Ta3Co4Ag (P3m1)

Ta3Co4Ag was built from Ti3Co4Ag (P3m1; itself made from Ti by substitution) by replacing Ti by Ta.

Method
Structure relaxed by PBEsol in the program VASP. Also run on that structure: r2SCAN (VASP). Relaxed separately: the machine-learned potential PET-OMat-S.

Computing times, on virtual CPUs of a shared Intel Xeon server
Method | k-points | One run
PBEsol (VASP) | 15×15×2 | not given
r2SCAN (VASP) | 15×15×2 | not given
PET-OMat-S | n/a | under 1 s on 1 CPU
PBEsol+DMFT (w2dynamics) | 16×16×2 | 14 min on 16 CPUs
One run is the wall time to compute the 8-atom cell from scratch, at fixed geometry with those k-points, plus any analysis of its bands, orbitals and charges, which differs between methods. DMFT's k-points and times are for primitive cells, which can have fewer atoms, and one run covers its bands and all the iterations of its loop.

A machine-learned potential finds that this structure, once disturbed, distorts and gains at least 212 meV per atom. The density of states is a broadened average over interpolated bands, and can be 20% or more from the value at the Fermi level itself. The spins were started parallel, and another order may lie lower.

Structure
The crystal is trigonal (P3m1). Its primitive cell in POSCAR format:
Ta3Co4Ag
1.0
2.7513 0 0
-1.3756 2.3827 0
0 0 17.2661
Ta Co Ag
3 4 1
Direct
0.6667 0.3333 0.0745
0 0 0.4233
0.6667 0.3333 0.5739
0 0 0.1959
0.6667 0.3333 0.3012
0 0 0.6999
0.6667 0.3333 0.8016
0 0 0.9298

Properties
Property | Method and value
Formation energy (eV/atom) | PBEsol gives 0.299, PET-OMat-S gives 0.290
Spin moment per atom (μB) | PBEsol gives 0.61, r2SCAN gives 0.79
Volume per atom (Å³) | PBEsol gives 14.15, PET-OMat-S gives 14.75
Density of states at E_F (states/eV per atom) | PBEsol gives 1.18, r2SCAN gives 1.01

It has no band gap in PBEsol, and the states at the Fermi level are mainly Co d and Ta d. Dynamical mean-field theory (PBEsol+DMFT in w2dynamics; U = 7.3 eV and J = 0.88 eV on Co d) describes the paramagnet at 600 K. Such results depend on U and J. The paramagnet is a metal whose quasiparticles are damped, so its mass enhancement is rough. It has a mass enhancement of 2.1 and unscreened d moments of up to 1.2 μB.

Stability
At 0 K, PET-OMat-S finds it unstable, with imaginary vibration at the zone centre (down to 32i cm⁻¹). In PBEsol it is unstable against its elements.